Relaxed structures: HfCu4Zn

One point defect at a time was put into HfCu4Zn: Hf-on-Cu antisite; Hf vacancy. The perfect cell has 24 atoms. Its lattice was held, and the atoms relaxed.

A neutral Hf-on-Cu antisite in HfCu4Zn (F-43m), 24-atom cell, relaxed in r2SCAN:
{"group": "R3m", "cell": {"a": 9.682, "c": 11.858}, "sites": [["Cu", "9b", 0.0035, 0.5017, 0.6245], ["Cu", "9b", 0.0844, 0.1689, 0.7976], ["Cu", "9b", 0.1702, 0.0851, 0.4515], ["Cu", "18c", 0.0844, 0.417, 0.7922], ["Hf", "3a", 0, 0, 0.0004], ["Hf", "3a", 0, 0, 0.6234], ["Hf", "9b", 0.0128, 0.5064, 0.999], ["Zn", "3a", 0, 0, 0.2493], ["Zn", "9b", 0.169, 0.338, 0.5853]]}

A neutral Hf-on-Cu antisite in HfCu4Zn (F-43m), 24-atom cell, relaxed in PBEsol:
{"group": "R3m", "cell": {"a": 9.64, "c": 11.807}, "sites": [["Cu", "9b", 0.0032, 0.5016, 0.6246], ["Cu", "9b", 0.0843, 0.1686, 0.7979], ["Cu", "9b", 0.1697, 0.0848, 0.4514], ["Cu", "18c", 0.0841, 0.4168, 0.7922], ["Hf", "3a", 0, 0, 0.0007], ["Hf", "3a", 0, 0, 0.6239], ["Hf", "9b", 0.0119, 0.5059, 0.9988], ["Zn", "3a", 0, 0, 0.2493], ["Zn", "9b", 0.1691, 0.3381, 0.585]]}

A neutral Hf vacancy in HfCu4Zn (F-43m), 24-atom cell, relaxed in r2SCAN:
{"group": "P-43m", "cell": {"a": 6.846}, "sites": [["Cu", "4e", 0.3758, 0.3758, 0.3758], ["Cu", "12i", 0.1259, 0.1259, 0.3773], ["Hf", "3c", 0, 0.5, 0.5], ["Zn", "4e", 0.2348, 0.2348, 0.7652]]}

A neutral Hf vacancy in HfCu4Zn (F-43m), 24-atom cell, relaxed in PBEsol:
{"group": "P-43m", "cell": {"a": 6.817}, "sites": [["Cu", "4e", 0.3757, 0.3757, 0.3757], ["Cu", "12i", 0.1258, 0.1258, 0.3772], ["Hf", "3c", 0, 0.5, 0.5], ["Zn", "4e", 0.234, 0.234, 0.766]]}
